Trigonal TaPtSe4 from first principles

TaPtSe4 was built from PtSe2 (P-3m1) by making a 1 + 1 superlattice of Pt and Ta (0001) planes.

How was it computed?
r2SCAN+D3(BJ): meta-GGA DFT (VASP), gave the structure
HSE06+D3(BJ): hybrid DFT (VASP), at the r2SCAN+D3(BJ) geometry
rev-vdW-DF2: plane-wave DFT (VASP), relaxed for itself

Computing times, on virtual CPUs of a shared Intel Xeon server
Method | k-points | One run
r2SCAN+D3(BJ) (VASP) | 12×12×4 | not given
r2SCAN+D3(BJ) (GPAW) | 12×12×4 | 2.7 min on 4 CPUs
rev-vdW-DF2 (VASP) | 12×12×4 | not given
MS2 (GPAW) | 12×12×4 | 2 min on 6 CPUs
HSE06+D3(BJ) (VASP) | 12×12×4 | not given
RPA@r2SCAN (VASP) | n/a | not given
One run is the wall time to compute the 6-atom cell from scratch, at fixed geometry with those k-points, plus any analysis of its bands, orbitals and charges, which differs between methods. HSE06+D3(BJ) (VASP) takes its exact exchange from every second k-point along each axis. The RPA's time for a cell covers about twenty starts of its program, on the primitive cell and several k-meshes, which count as one run.

The cell's proportions changed by 24% as it relaxed. HSE06+D3(BJ) tends to make a metal's bands too wide and its moments too large, so a GGA is often nearer to measurement. The density of states is a broadened average over interpolated bands, and can be 20% or more from the value at the Fermi level itself.

Where are the atoms?
data_TaPtSe4
_symmetry_space_group_name_H-M 'P-3m1'
_symmetry_Int_Tables_number 164
_cell_length_a 3.605
_cell_length_b 3.605
_cell_length_c 11.864
_cell_angle_alpha 90
_cell_angle_beta 90
_cell_angle_gamma 120
loop_
_atom_site_label
_atom_site_fract_x
_atom_site_fract_y
_atom_site_fract_z
Se1 0.3333 0.6667 0.1332
Se2 0.6667 0.3333 0.3849
Ta1 0 0 0
Pt1 0 0 0.5

What does the calculation predict?
Property | Method and value
Formation energy (eV/atom) | r2SCAN+D3(BJ) gives −0.652, rev-vdW-DF2 gives −0.548
Volume per atom (Å³) | r2SCAN+D3(BJ) gives 22.25, rev-vdW-DF2 gives 22.19
Bulk modulus (GPa) | r2SCAN+D3(BJ) gives 42, rev-vdW-DF2 gives 41
Density of states within 0.4 eV of E_F (states/eV per atom) | r2SCAN+D3(BJ) gives 0.31, HSE06+D3(BJ) gives 0.25, rev-vdW-DF2 gives 0.35

It has no band gap in r2SCAN+D3(BJ), and the states at the Fermi level are mainly Ta d. It has none in HSE06+D3(BJ) either. BEEF-vdW in the program VASP disagrees on the volume per atom, giving 24.95 Å³.

What is known of its stability?
At 0 K, rev-vdW-DF2 finds no imaginary vibration at the zone centre. The RPA's numerical error is about 5 meV per atom in a crystal with a clear gap and 15 in one without, or at times three times that, so it doesn't resolve smaller differences. In RPA@r2SCAN (VASP), at the r2SCAN+D3(BJ) geometry, this crystal's formation energy from the elements is −0.619 eV/atom.